Relaxed structures: TaNb2C3

Films of TaNb2C3 with (001) faces were cut to different thicknesses. Each has the bulk's composition, and bare surfaces. The in-plane lattice was held at the bulk's, and all atoms relaxed.

The (001) surface of TaNb2C3 (I4/mmm), 6.7 Å film, relaxed in PBE (VASP):
6
Lattice="3.1675 0 0 0 3.1675 0 0 0 17.5596" pbc="T T F"
C 1.584 1.584 6.476
Nb 0 0 6.689
C 0 0 8.78
Ta 1.584 1.584 8.78
Nb 0 0 10.87
C 1.584 1.584 11.083

The (001) surface of TaNb2C3 (I4/mmm), 13.5 Å film, relaxed in PBE (VASP):
12
Lattice="3.1675 0 0 0 3.1675 0 0 0 24.2909" pbc="T T F"
C 1.584 1.584 6.51
Nb 0 0 6.686
C 0 0 8.765
Ta 1.584 1.584 8.824
Nb 0 0 11.008
C 1.584 1.584 11.043
C 0 0 13.248
Nb 1.584 1.584 13.283
Ta 0 0 15.467
C 1.584 1.584 15.526
Nb 1.584 1.584 17.605
C 0 0 17.781

The (001) surface of TaNb2C3 (I4/mmm), 20.2 Å film, relaxed in PBE (VASP):
18
Lattice="3.1675 0 0 0 3.1675 0 0 0 31.0221" pbc="T T F"
C 1.584 1.584 6.517
Nb 0 0 6.689
C 0 0 8.774
Ta 1.584 1.584 8.831
Nb 0 0 11.027
C 1.584 1.584 11.043
C 0 0 13.266
Nb 1.584 1.584 13.288
Ta 0 0 15.511
C 1.584 1.584 15.511
Nb 1.584 1.584 17.734
C 0 0 17.756
Nb 0 0 19.995
C 1.584 1.584 19.979
C 0 0 22.248
Ta 1.584 1.584 22.191
Nb 0 0 24.333
C 1.584 1.584 24.506
